Relaxed structures: Sc3Te2S2

Films of Sc3Te2S2 were cut with (010) or (110) faces. Each has the bulk's composition, and bare surfaces. Indices refer to the conventional cell of the ordered crystal (C2/m). The in-plane lattice was held at the bulk's, and all atoms relaxed.

The (010) surface of Sc3Te2S2 (C2/m), 9.4 Å film, relaxed in r2SCAN:
35
Lattice="6.9831 0.0066 0 -1.8398 12.5405 0 0 0 20.4892" pbc="T T F"
Te 3.883 4.671 6.006
Te 1.263 7.879 6.005
S 6.402 1.776 6.545
S -1.256 10.773 6.546
Sc 1.358 3.307 6.756
Sc -0.918 6.271 6.826
Sc 3.789 9.241 6.756
Sc 0.002 0.001 8.242
Sc 5.027 3.08 8.224
Sc 0.12 9.469 8.224
Te 2.58 1.458 8.334
Te 2.567 11.091 8.334
S 0.13 4.702 8.426
S 5.016 7.846 8.427
S 6.124 1.65 10.245
Sc 1.222 3.221 10.244
Te 3.698 4.735 10.245
Sc -0.918 6.271 10.245
Te 1.449 7.814 10.244
Sc 3.925 9.327 10.245
S -0.977 10.899 10.245
S 0.131 4.702 12.063
S 5.016 7.846 12.063
Sc 0.002 0 12.247
Te 2.58 1.458 12.155
Te 2.567 11.091 12.156
Sc 5.027 3.08 12.265
Sc 0.12 9.468 12.265
Sc 1.358 3.307 13.733
Sc -0.918 6.271 13.663
Sc 3.789 9.241 13.733
S 6.402 1.776 13.944
S -1.255 10.772 13.944
Te 3.884 4.67 14.484
Te 1.264 7.877 14.484

The (010) surface of Sc3Te2S2 (C2/m), 9.4 Å film, relaxed in PBEsol:
35
Lattice="6.8685 -0.0003 0 -1.8218 12.3436 0 0 0 20.4892" pbc="T T F"
Te 3.792 4.612 6.059
Te 1.259 7.732 6.059
S 6.263 1.733 6.58
S -1.212 10.611 6.58
Sc 1.316 3.245 6.792
Sc 3.735 9.099 6.791
Sc -0.909 6.172 6.856
Sc 0.002 0 8.287
Sc 4.944 3.048 8.273
Sc 0.107 9.297 8.273
Te 2.549 1.411 8.367
Te 2.502 10.933 8.366
S 0.147 4.642 8.457
S 4.903 7.702 8.456
S 5.977 1.604 10.245
Sc 1.18 3.153 10.245
Te 3.59 4.696 10.244
Sc -0.909 6.172 10.245
Te 1.46 7.649 10.245
Sc 3.87 9.191 10.244
S -0.927 10.741 10.244
S 0.147 4.643 12.033
S 4.903 7.702 12.032
Te 2.548 1.412 12.123
Te 2.501 10.933 12.122
Sc 0.001 0.001 12.202
Sc 4.943 3.048 12.216
Sc 0.106 9.297 12.216
Sc -0.909 6.173 13.633
Sc 1.315 3.246 13.698
Sc 3.734 9.099 13.697
S 6.262 1.733 13.909
S -1.213 10.611 13.909
Te 3.791 4.613 14.43
Te 1.258 7.733 14.43

The (110) surface of Sc3Te2S2 (C2/m), 10.7 Å film, relaxed in r2SCAN:
21
Lattice="6.9831 0.006 0 -0.9196 6.5532 0 0 0 22.8368" pbc="T T F"
S -0.381 5.632 6.573
Te 2.21 2.787 6.729
Sc 4.675 4.248 7.272
Sc 0.114 1.104 7.969
Te 3.483 6.507 8.273
Sc 1.069 4.775 8.487
S 6.015 3.243 9.158
S 0.949 0.108 10.098
Sc 4.889 5.174 10.606
Te 2.428 3.618 10.807
Sc 0.004 2.207 11.418
Te 4.563 0.803 12.03
Sc 1.183 5.801 12.231
S 6.043 4.313 12.739
S 0.976 1.178 13.679
Sc 5.003 6.199 14.349
Te 2.589 4.468 14.563
Sc -0.106 3.311 14.868
Sc 2.316 0.173 15.565
Te 4.781 1.634 16.108
S -0.531 5.336 16.264

The (110) surface of Sc3Te2S2 (C2/m), 10.7 Å film, relaxed in PBEsol:
21
Lattice="6.8685 -0.0006 0 -0.9106 6.4496 0 0 0 22.8368" pbc="T T F"
S -0.394 5.539 6.625
Te 2.147 2.728 6.785
Sc 4.553 4.2 7.352
Sc 0.078 1.087 8.021
Te 4.278 0.011 8.335
Sc 1.019 4.695 8.549
S 5.878 3.183 9.21
S 0.961 0.12 10.115
Sc 4.807 5.124 10.62
Te 2.42 3.519 10.81
Sc 0.002 2.172 11.418
Te 4.452 0.825 12.027
Sc 1.155 5.67 12.217
S 5.912 4.224 12.722
S 0.995 1.161 13.627
Sc 4.943 6.099 14.287
Te 2.594 4.333 14.502
Sc -0.074 3.257 14.815
Sc 2.32 0.144 15.485
Te 4.726 1.616 16.052
S -0.512 5.255 16.212
